Relaxed structures: IrCu3

Biaxial strain was applied to IrCu3 in the (001) plane. Positive strain is tensile. Indices refer to the conventional cell of the ordered crystal (C2/m). On the cubic axes of the simpler crystal in which Cu and Ir aren't told apart, (001) is of the type {311}. The atoms and the rest of the lattice relaxed, so that the only stress is the imposed one.

IrCu3 (C2/m), -1% biaxial strain in the (001) plane, relaxed in r2SCAN (VASP):
{"group": "C2/m", "cell": {"a": 8.569, "b": 2.592, "c": 4.507, "beta": 100.55}, "sites": [["Cu", "2a", 0, 0, 0], ["Cu", "4i", 0.2491, 0.5, 0.2453], ["Ir", "2d", 0, 0.5, 0.5]]}

IrCu3 (C2/m), -1% biaxial strain in the (001) plane, relaxed in PBEsol (GPAW):
{"group": "C2/m", "cell": {"a": 8.543, "b": 2.579, "c": 4.501, "beta": 100.42}, "sites": [["Cu", "2a", 0, 0, 0], ["Cu", "4i", 0.2492, 0.5, 0.246], ["Ir", "2d", 0, 0.5, 0.5]]}

IrCu3 (C2/m), +1% biaxial strain in the (001) plane, relaxed in r2SCAN (VASP):
{"group": "C2/m", "cell": {"a": 8.743, "b": 2.645, "c": 4.421, "beta": 103.08}, "sites": [["Cu", "2a", 0, 0, 0], ["Cu", "4i", 0.2477, 0.5, 0.2466], ["Ir", "2d", 0, 0.5, 0.5]]}

IrCu3 (C2/m), +1% biaxial strain in the (001) plane, relaxed in PBEsol (GPAW):
{"group": "C2/m", "cell": {"a": 8.716, "b": 2.631, "c": 4.416, "beta": 102.84}, "sites": [["Cu", "2a", 0, 0, 0], ["Cu", "4i", 0.248, 0.5, 0.2474], ["Ir", "2d", 0, 0.5, 0.5]]}

IrCu3 (C2/m), +2% biaxial strain in the (001) plane, relaxed in r2SCAN (VASP):
{"group": "C2/m", "cell": {"a": 8.831, "b": 2.671, "c": 4.38, "beta": 104.71}, "sites": [["Cu", "2a", 0, 0, 0], ["Cu", "4i", 0.2469, 0.5, 0.2471], ["Ir", "2d", 0, 0.5, 0.5]]}

IrCu3 (C2/m), +2% biaxial strain in the (001) plane, relaxed in PBEsol (GPAW):
{"group": "C2/m", "cell": {"a": 8.804, "b": 2.657, "c": 4.376, "beta": 104.47}, "sites": [["Cu", "2a", 0, 0, 0], ["Cu", "4i", 0.247, 0.5, 0.2476], ["Ir", "2d", 0, 0.5, 0.5]]}

IrCu3 (C2/m), +2% biaxial strain in the (001) plane, other dimensions held, relaxed in r2SCAN (VASP):
{"group": "C2/m", "cell": {"a": 8.829, "b": 2.671, "c": 4.465, "beta": 101.92}, "sites": [["Cu", "2a", 0, 0, 0], ["Cu", "4i", 0.2493, 0.5, 0.2476], ["Ir", "2d", 0, 0.5, 0.5]]}

IrCu3 (C2/m), +2% biaxial strain in the (001) plane, other dimensions held, relaxed in PBEsol (GPAW):
{"group": "C2/m", "cell": {"a": 8.802, "b": 2.657, "c": 4.46, "beta": 101.75}, "sites": [["Cu", "2a", 0, 0, 0], ["Cu", "4i", 0.2498, 0.5, 0.2495], ["Ir", "2d", 0, 0.5, 0.5]]}
